Computed properties of Cd4Zn2S3Se3 (C2/m)

This crystal was built from Pb4Zn2S3Se3 (C2/m; itself made from PbSe by substitution) by replacing Pb by Cd.

How was it computed?
We optimised the atoms and lattice with plane-wave r2SCAN in VASP, keeping the symmetry. We then ran SOGGA (VASP) on the result. For comparison we relaxed it with PBEsol (VASP) and the machine-learned potential SevenNet-l3i5.

Computing times, on virtual CPUs of a shared Intel Xeon server
Method | k-points | One run
r2SCAN (VASP) | 8×5×8 | not given
r2SCAN (GPAW) | 8×5×8 | 37 min on 8 CPUs
PBEsol (VASP) | 8×5×8 | not given
SOGGA (VASP) | 8×5×8 | not given
SevenNet-l3i5 | n/a | under 1 s on 1 CPU
One run is the wall time to compute the 12-atom cell from scratch, at fixed geometry with those k-points, plus any analysis of its bands, orbitals and charges, which differs between methods.

A machine-learned potential finds that this structure, once disturbed, distorts and gains at least 62 meV per atom. The formation energy's elemental references include the S8 molecule. SOGGA is a GGA for solids, which keeps the gradient expansion to second order. The density of states is a broadened average over interpolated bands, and can be 20% or more from the value at the Fermi level itself.

Where are the atoms?
The crystal is monoclinic (C2/m). Its primitive cell in extended XYZ format, in Å:
12
Lattice="0 3.8099 0 -2.2679 0 6.3981 7.8206 -1.905 6.3524" pbc="T T T"
S 3.211 0 9.413
S 2.342 1.905 3.338
S 0 1.905 0
Zn 2.106 1.905 8.218
Zn 3.447 0 4.533
Se -1.134 0 3.199
Se 4.373 1.905 6.148
Se 1.179 0 6.602
Cd 0.054 1.905 4.897
Cd 4.431 1.905 11.176
Cd 1.122 0 1.574
Cd 5.499 0 7.854

What does the calculation predict?
Property | r2SCAN | PBEsol | SevenNet-l3i5 | SOGGA
Formation energy (eV/atom) | −0.631 | −0.474 | −0.474 | n/a
Volume per atom (Å³) | 20.46 | 19.82 | 21.29 | n/a
Density of states within 0.4 eV of E_F (states/eV per atom) | 0.11 | 0.21 | n/a | 0.21

It has no band gap in r2SCAN.

What is known of its stability?
At 0 K, SevenNet-l3i5 finds it unstable, with imaginary vibration at the zone centre (down to 63i cm⁻¹).